Magnetic moments of LaCo3Sn7 (R-3c)

The starting structure is that of EuRh3Ge7 (R-3c), with Rh replaced by Co, Ge replaced by Sn, and Eu replaced by La.

VASP relaxed the atoms and the lattice in PBE, with PBE PAW potentials (Co, Sn_d, La), a 520 eV cutoff, Gaussian smearing of 0.1 eV and 4×4×4 k-points along the computed cell's own vectors. The spins are collinear and spin–orbit coupling is left out, so no moment has an orbital part. An atom's moment is the part within a sphere round it, so the atoms' moments needn't add up to the cell's.

Computing times, on virtual CPUs of a shared Intel Xeon server
Method | k-points | Work | Runs | Total CPU time
PBE (VASP) | 4×4×4 | 1 cell of 22 atoms, relaxed | 4 | 12 h
A total includes any relaxation, mostly from another method's geometry, and further runs for band edges, spin states, other properties or references, whose cells and meshes can differ.

The PBE formation energy is against the pure elements, each relaxed by the same method, and has no fitted corrections. In a test on known compounds, such values lay typically 0.05 eV per atom from measured enthalpies, and over 0.18 in one case of ten. It doesn't show whether the crystal is stable against other compounds.

Net spin moment of the 22-atom cell: PBE gives 0.00 μB
Formation energy: PBE gives −0.179 eV/atom
Volume: PBE gives 20.96 Å³ per atom

In PBE the state given has no atom with a moment of 0.1 μB or more, and no gap or one of under 0.1 eV. Its spins started with sizes of 2.5 μB on Co. The crystal was first relaxed from a start with parallel spins, and two other patterns of signs were then tried at that geometry. Both ended with much the same moments as the first. An order that wasn't tried may lie lower. The relaxation kept the symmetry of the atoms and their starting spins. Any distortions of under 0.02 Å were then averaged out.

The crystal is trigonal, R-3c (No. 167, hexagonal axes), with a = 8.511 Å, c = 22.052 Å. These and the sites are of the conventional cell, and the computed one has 22 atoms.

Element | Site | Position | Spin moment in PBE (μB)
Co | 18e | 0, 0.3190, 1/4 | 0.00
Sn | 36f | 0.0181, 0.2216, 0.1374 | 0.00
Sn | 6a | 0, 0, 1/4 | 0.00
La | 6b | 0, 0, 0 | 0.00